Magnetic moments of CuNiGaF6 (P321)

The starting structure is that of LiMnGaF6 (P321), with Mn replaced by Ni, and Li replaced by Cu.

VASP relaxed the atoms and the lattice in PBE+U, with PBE PAW potentials (F, Ni_pv, Cu, Ga_d), a 520 eV cutoff, Gaussian smearing of 0.05 eV, U = 6.2 eV on Ni d and 3×3×5 k-points along the computed cell's own vectors. r2SCAN was run once at that geometry, with no U, from the same starting spins. The spins are collinear and spin–orbit coupling is left out, so no moment has an orbital part. An atom's moment is the part within a sphere round it, so the atoms' moments needn't add up to the cell's. In a test, such moments on V to Ni lay typically 0.2 to 0.4 μB from measured ordered moments. In a test, a search of spin orders like the one below ended with antiparallel spins for three in four known antiferromagnets, and with parallel ones for seven in eight ferromagnets.

Computing times, on virtual CPUs of a shared Intel Xeon server
Method | k-points | Work | Runs | Total CPU time
PBE+U (VASP) | 3×3×5 | 1 cell of 27 atoms, relaxed | 4 | 5.1 h
r2SCAN (VASP) | 3×3×5 | 1 cell of 27 atoms, fixed geometry | 1 | 2.5 h
A total includes any relaxation, mostly from another method's geometry, and further runs for band edges, spin states, other properties or references, whose cells and meshes can differ.

In a metal, r2SCAN tends to overstate moments. The PBE+U formation energy is against the pure elements, each relaxed by the same method but with no U on Ni. It includes the fitted corrections of Wang et al. (2021) that the Materials Project uses: −0.462 eV for each F and −2.541 eV for each Ni. In a test on known compounds, such values lay typically 0.05 eV per atom from measured enthalpies, and over 0.18 in one case of ten. It doesn't show whether the crystal is stable against other compounds.

The crystal is trigonal, P321 (No. 150), with a = 8.897 Å, c = 4.746 Å. These and the sites are of the conventional cell, and the computed one has 27 atoms.

Element | Site | Position | Spin moment in PBE+U (μB) | Spin moment in r2SCAN (μB)
F | 6g | 0.2132, 0.1243, 0.2163 | 0.02 | 0.03
F | 6g | 0.5543, 0.1271, 0.2561 | 0.02 | 0.03
F | 6g | 0.2563, 0.4633, 0.2706 | 0.02 | 0.03
Ni | 3e | 0, 0.6402, 0 | 1.83 | 1.70
Cu | 3f | 0, 0.2997, 1/2 | 0.05 | 0.10
Ga | 1a | 0, 0, 0 | 0.00 | 0.00
Ga | 2d | 2/3, 1/3, 0.4930 | 0.01 | 0.01

Property | Method and value
Net spin moment of the 27-atom cell | PBE+U gives 6.04 μB, r2SCAN gives 6.00 μB
Formation energy | PBE+U gives −2.293 eV/atom
Volume | PBE+U gives 12.05 Å³ per atom

In PBE+U the state given has parallel spins, and no gap or one of under 0.1 eV. Its spins started with sizes of 3 μB on Ni and 1 μB on Cu. The crystal was first relaxed from a start with parallel spins, and one other pattern of signs was then tried at that geometry. The first state is the one given. The other had antiparallel spins that don't cancel, with a net moment of 2.04 μB for this cell, and lay within 1 meV per atom of Ni of it, above or below. So small a difference leaves the true order open. The relaxation kept the symmetry of the atoms and their starting spins. Any distortions of under 0.02 Å were then averaged out.